Tetragonal GdYSi4 from first principles

The starting structure is that of GdSi2 (C2/c), with half of the Gd replaced by Y in one ordered arrangement.

How was it computed?
The geometry is from PBEsol (VASP, 500 eV cutoff) under symmetry constraints. Single-point runs followed with r2SCAN+rVV10 (VASP). Values from the machine-learned potential MACE-MPA-0 follow a separate relaxation.

Computing times, on virtual CPUs of a shared server
Method | k-points | One run
PBEsol (VASP) | 9×9×9 | 4.6 min on 6 CPUs
r2SCAN+rVV10 (VASP) | 9×9×9 | 32 min on 4 CPUs
MACE-MPA-0 | n/a | under 1 s on 1 CPU
One run is the wall time to compute the 6-atom cell from scratch, at fixed geometry with those k-points, plus any analysis of its bands, orbitals and charges, which differs between methods.

The density of states is a broadened average over interpolated bands, and can be 20% or more from the value at the Fermi level itself. PBEsol: Without U the 4f levels lie too near the Fermi level. r2SCAN+rVV10: Without U the 4f levels lie too near the Fermi level. The spins were started parallel, and another order may lie lower. The k-mesh alone can make changes of about 3% in the density of states, so its trend here is hardly resolved.

Where are the atoms?
data_GdYSi4
_symmetry_space_group_name_H-M 'I-4m2'
_symmetry_Int_Tables_number 119
_cell_length_a 3.952
_cell_length_b 3.952
_cell_length_c 14.416
_cell_angle_alpha 90
_cell_angle_beta 90
_cell_angle_gamma 90
loop_
_atom_site_label
_atom_site_fract_x
_atom_site_fract_y
_atom_site_fract_z
Si1 0 0.5 0.1674
Si2 0 0 0.4182
Y1 0 0 0
Gd1 0.5 0 0.25

What does the calculation predict?
Property | PBEsol | MACE-MPA-0 | r2SCAN+rVV10
Formation energy (eV/atom) | −0.655 | −0.577 | n/a
Spin moment per atom (μB) | 1.13 | n/a | 1.16
Volume per atom (Å³) | 18.77 | 19.13 | n/a
Bulk modulus (GPa) | n/a | 89 | n/a
Density of states at E_F (states/eV per atom) | 0.47 | n/a | 0.39

It has no band gap in PBEsol.

What is known of its stability?
At 0 K, MACE-MPA-0 finds no imaginary vibration in a supercell of 24 atoms.